Relaxed structures: CuAlTiS4

One point defect at a time was put into CuAlTiS4: Ti-on-Al antisite; S vacancy (next to 1 Al, 1 Cu and 2 Ti); Ti interstitial. The perfect cell has 28 atoms. Its lattice was held, and the atoms relaxed.

CuAlTiS4 (Imma), relaxed in r2SCAN:
{"group": "Imma", "cell": {"a": 6.977, "b": 7.046, "c": 10.061}, "sites": [["Al", "4a", 0, 0, 0], ["Cu", "4e", 0, 0.25, 0.6221], ["S", "8h", 0, 0.0092, 0.245], ["S", "8i", 0.233, 0.25, 0.007], ["Ti", "4c", 0.25, 0.25, 0.25]]}

CuAlTiS4 (Imma), relaxed in PBEsol:
{"group": "Imma", "cell": {"a": 6.884, "b": 7.019, "c": 9.988}, "sites": [["Al", "4a", 0, 0, 0], ["Cu", "4e", 0, 0.25, 0.6235], ["S", "8h", 0, 0.0085, 0.2459], ["S", "8i", 0.2353, 0.25, 0.0069], ["Ti", "4c", 0.25, 0.25, 0.25]]}

A neutral Ti-on-Al antisite in CuAlTiS4 (Imma), 28-atom cell, relaxed in r2SCAN:
{"group": "P2/m", "cell": {"a": 7.046, "b": 6.977, "c": 10.061, "beta": 90.0}, "sites": [["Al", "1a", 0, 0, 0], ["Al", "1f", 0, 0.5, 0.5], ["Al", "1h", 0.5, 0.5, 0.5], ["Cu", "2m", 0.2436, 0, 0.6218], ["Cu", "2n", 0.244, 0.5, 0.8733], ["S", "2m", 0.0124, 0, 0.2414], ["S", "2m", 0.4989, 0, 0.2443], ["S", "2n", 0.0138, 0.5, 0.2568], ["S", "2n", 0.4948, 0.5, 0.2561], ["S", "4o", 0.2478, 0.2386, 0.006], ["S", "4o", 0.2501, 0.2659, 0.4918], ["Ti", "1d", 0.5, 0, 0], ["Ti", "4o", 0.255, 0.2496, 0.2487]]}

A neutral Ti-on-Al antisite in CuAlTiS4 (Imma), 28-atom cell, relaxed in PBEsol:
{"group": "P2/m", "cell": {"a": 7.019, "b": 6.884, "c": 9.988, "beta": 90.0}, "sites": [["Al", "1a", 0, 0, 0], ["Al", "1f", 0, 0.5, 0.5], ["Al", "1h", 0.5, 0.5, 0.5], ["Cu", "2m", 0.2418, 0, 0.6227], ["Cu", "2n", 0.2416, 0.5, 0.8716], ["S", "2m", 0.0134, 0, 0.2425], ["S", "2m", 0.4976, 0, 0.7558], ["S", "2n", 0.016, 0.5, 0.2557], ["S", "2n", 0.4972, 0.5, 0.2551], ["S", "4o", 0.2487, 0.2403, 0.0051], ["S", "4o", 0.2501, 0.2635, 0.4909], ["Ti", "1d", 0.5, 0, 0], ["Ti", "4o", 0.2578, 0.2487, 0.2469]]}

A neutral S vacancy (next to 1 Al, 1 Cu and 2 Ti) in CuAlTiS4 (Imma), 28-atom cell, relaxed in r2SCAN:
27
Lattice="-6.977 0 0 0 -7.0462 0 0 0 10.0612" pbc="T T T"
Al 0 -0.023 0.01
S -5.381 -1.836 0.124
S -1.596 -1.836 0.124
Cu -3.488 -5.102 1.133
S -3.488 -6.868 2.512
Ti -4.971 -1.546 2.512
Ti -2.006 -1.546 2.512
S 0 -0.186 2.458
S -3.488 -3.405 2.591
Cu 0 -5.802 4.129
S -5.125 -1.758 4.92
S -1.852 -1.758 4.92
Al -3.488 -3.49 5.038
S -5.082 -5.299 5.109
S -1.895 -5.299 5.109
Al -3.488 -0.019 5.156
Cu 0 -1.694 6.221
S 0 -3.601 7.433
S -3.488 -7.039 7.549
Ti -5.209 -5.314 7.549
Ti -1.768 -5.314 7.549
S -3.488 -3.596 7.482
S 0 -7.009 7.648
Cu -3.488 -1.83 8.894
Al 0 -3.509 9.702
S -5.39 -5.252 9.999
S -1.587 -5.252 9.999

A neutral S vacancy (next to 1 Al, 1 Cu and 2 Ti) in CuAlTiS4 (Imma), 28-atom cell, relaxed in PBEsol:
27
Lattice="-6.8839 0 0 0 -7.0192 0 0 0 9.9885" pbc="T T T"
S -5.294 -1.834 0.13
S -1.59 -1.834 0.13
Cu -3.442 -5.075 1.144
S 0 -0.174 2.443
S -3.442 -6.827 2.503
Ti -4.915 -1.534 2.497
Ti -1.969 -1.534 2.497
S -3.442 -3.382 2.568
Cu 0 -5.787 4.1
S -5.078 -1.751 4.879
S -1.806 -1.751 4.879
Al -3.442 -3.47 5.009
S -5.021 -5.273 5.074
S -1.863 -5.273 5.074
Al -3.442 -0.02 5.107
Cu 0 -1.692 6.188
S -3.442 -3.578 7.443
S 0 -3.592 7.355
Ti -5.135 -5.297 7.494
Ti -1.749 -5.297 7.494
S -3.442 -0.004 7.502
S 0 -6.988 7.582
Cu -3.442 -1.822 8.824
Al 0 -3.505 9.626
S -5.301 -5.238 9.922
S -1.583 -5.238 9.922
Al 0 -0.027 9.985

A neutral Ti interstitial in CuAlTiS4 (Imma), 28-atom cell, relaxed in r2SCAN:
29
Lattice="-6.977 0 0 0 -7.0462 0 0 0 10.0612" pbc="T T T"
S -1.642 -5.303 0.024
S -5.285 -1.775 0.113
S -1.588 -1.757 0.121
Cu -3.685 -5.199 1.113
S -6.959 -3.49 2.487
S -6.861 -0.003 2.536
Ti -1.684 -5.461 2.559
S -3.386 -3.49 2.631
Ti -5.173 -1.771 2.559
Ti -1.684 -1.637 2.559
S -3.485 -0.003 2.582
Cu -6.66 -5.199 4.005
S -5.06 -1.775 5.005
S -1.78 -1.757 4.998
S -1.726 -5.303 5.094
Al -3.396 -3.467 5.138
S -4.882 -5.291 5.18
Al -3.421 -0.09 5.215
Cu -6.908 -1.776 6.313
S -3.414 -3.583 7.54
S -6.921 -6.991 7.608
S -3.424 -6.991 7.571
Ti -5.173 -5.276 7.59
Ti -1.684 -5.289 7.59
S -6.931 -3.583 7.639
Cu -3.437 -1.776 8.866
S -5.463 -5.291 9.999
Al -6.949 -3.467 10.041
Al -6.924 -0.09 9.964

A neutral Ti interstitial in CuAlTiS4 (Imma), 28-atom cell, relaxed in PBEsol:
29
Lattice="-6.8839 0 0 0 -7.0192 0 0 0 9.9885" pbc="T T T"
S -1.648 -5.287 0.025
S -5.206 -1.77 0.116
S -1.601 -1.755 0.128
Cu -3.658 -5.167 1.125
S -6.757 -7.011 2.526
Ti -1.662 -5.435 2.541
S -6.868 -3.472 2.47
Ti -5.104 -1.763 2.541
Ti -1.662 -1.621 2.541
S -3.45 -7.011 2.555
S -3.339 -3.472 2.611
Cu -6.549 -5.167 3.957
S -5.001 -1.77 4.966
S -1.722 -1.755 4.953
S -4.807 -5.271 5.147
S -1.675 -5.287 5.056
Al -3.336 -3.454 5.104
Al -3.358 -0.092 5.16
Cu -6.807 -1.771 6.28
S -6.831 -6.973 7.547
S -3.376 -6.973 7.522
Ti -5.104 -5.269 7.535
Ti -1.662 -5.273 7.535
S -3.369 -3.572 7.5
S -6.838 -3.572 7.569
Cu -3.401 -1.771 8.79
S -5.4 -5.271 9.923
Al -6.849 -0.092 9.91
Al -6.872 -3.454 9.966
